Relaxed structures: Ge13C

In Ge13C, one Ge atom in 26 (site 4 of 7) was replaced by Ga or Sb. All runs used one cell of 28 atoms, in which the atoms and the lattice relaxed.

Ga substituting for Ge (site 4 of 7) in Ge13C (I-4m2), 1 in 26, relaxed in r2SCAN:
28
Lattice="3.8924 3.8895 0 -3.8924 3.8895 0 -1.9462 1.9448 19.5125" pbc="T T T"
Ge 0 1.945 1.452
Ga 0 5.834 1.452
Ge 0 3.904 2.92
Ge 0 7.765 2.92
Ge -1.946 3.89 4.366
Ge 1.946 3.89 4.366
Ge -1.938 5.834 5.839
Ge 1.938 5.834 5.839
Ge 0 1.945 7.266
Ge 0 5.834 7.279
Ge -3.892 3.891 8.724
Ge 0 3.888 8.724
C -1.946 3.89 9.76
C 1.946 3.89 9.759
Ge -1.945 5.836 10.797
Ge 1.945 5.832 10.797
Ge -3.892 5.834 12.244
Ge 0 5.834 12.246
Ge -3.888 3.89 13.681
Ge -0.004 3.889 13.681
Ge -1.946 3.89 15.15
Ge -1.946 7.779 15.132
Ge -1.946 5.844 16.587
Ge 1.946 5.825 16.587
Ge -3.892 5.834 18.055
Ge 0 5.834 18.055
Ge -3.878 7.779 19.506
Ge -0.014 7.779 19.506

Ga substituting for Ge (site 4 of 7) in Ge13C (I-4m2), 1 in 26, relaxed in PBEsol:
28
Lattice="3.8884 3.8858 0 -3.8885 3.8859 0 -1.9443 1.9429 19.5046" pbc="T T T"
Ge 0 1.943 1.456
Ga 0 5.829 1.455
Ge 0 3.902 2.925
Ge 0 7.756 2.925
Ge -1.944 3.886 4.376
Ge 1.944 3.886 4.376
Ge -1.936 5.829 5.852
Ge 1.936 5.829 5.852
Ge 0 1.943 7.28
Ge 0 5.829 7.295
Ge -3.888 3.888 8.744
Ge 0 3.884 8.744
C -1.944 3.886 9.756
C 1.944 3.886 9.755
Ge -1.943 5.831 10.768
Ge 1.943 5.826 10.768
Ge -3.889 5.829 12.22
Ge 0 5.829 12.222
Ge -3.883 3.886 13.659
Ge -0.006 3.885 13.659
Ge -1.944 3.886 15.134
Ge -1.944 7.772 15.113
Ge -1.944 5.839 16.573
Ge 1.944 5.818 16.573
Ge -3.889 5.829 18.044
Ge 0 5.829 18.045
Ge -3.873 7.772 19.501
Ge -0.015 7.772 19.501

Sb substituting for Ge (site 4 of 7) in Ge13C (I-4m2), 1 in 26, relaxed in r2SCAN:
28
Lattice="3.9419 3.9361 0 -3.942 3.9362 0 -1.971 1.9681 19.5244" pbc="T T T"
Ge 0 1.968 1.46
Sb 0 5.904 1.458
Ge 0 3.821 3.05
Ge -3.942 4.052 3.05
Ge -1.971 3.936 4.481
Ge 1.971 3.936 4.481
Ge -1.957 5.904 5.93
Ge 1.957 5.904 5.93
Ge 0 1.968 7.344
Ge 0 5.904 7.368
Ge -3.941 3.941 8.796
Ge -0.001 3.931 8.796
C -1.971 3.936 9.778
C -1.971 7.872 9.776
Ge -1.969 5.908 10.777
Ge 1.969 5.9 10.777
Ge -3.942 5.904 12.208
Ge 0 5.904 12.211
Ge -3.934 3.937 13.637
Ge -0.008 3.935 13.637
Ge -1.971 3.936 15.094
Ge -1.971 7.872 15.063
Ge -1.971 5.92 16.521
Ge 1.971 5.888 16.521
Ge -3.942 5.904 17.963
Ge 0 5.904 17.964
Ge -3.825 3.936 19.398
Ge -0.117 3.936 19.398

Sb substituting for Ge (site 4 of 7) in Ge13C (I-4m2), 1 in 26, relaxed in PBEsol:
28
Lattice="3.9372 3.9321 0 -3.9373 3.9322 0 -1.9687 1.9661 19.4976" pbc="T T T"
Ge 0 1.966 1.464
Sb 0 5.898 1.46
Ge 0 3.816 3.055
Ge -3.937 4.049 3.055
Ge -1.969 3.932 4.489
Ge 1.969 3.932 4.489
Ge -1.955 5.898 5.939
Ge 1.955 5.898 5.939
Ge 0 1.966 7.353
Ge 0 5.898 7.379
Ge -3.937 3.938 8.808
Ge -0.001 3.926 8.808
C -1.969 3.932 9.767
C -1.969 7.864 9.764
Ge -1.967 5.902 10.738
Ge 1.967 5.894 10.738
Ge -3.937 5.898 12.17
Ge 0 5.898 12.174
Ge -3.928 3.933 13.6
Ge -0.01 3.931 13.6
Ge -1.969 7.864 15.026
Ge -1.969 3.932 15.061
Ge -1.968 5.915 16.488
Ge 1.968 5.882 16.488
Ge -3.937 5.898 17.933
Ge 0 5.898 17.935
Ge -3.818 3.932 19.371
Ge -0.119 3.932 19.371
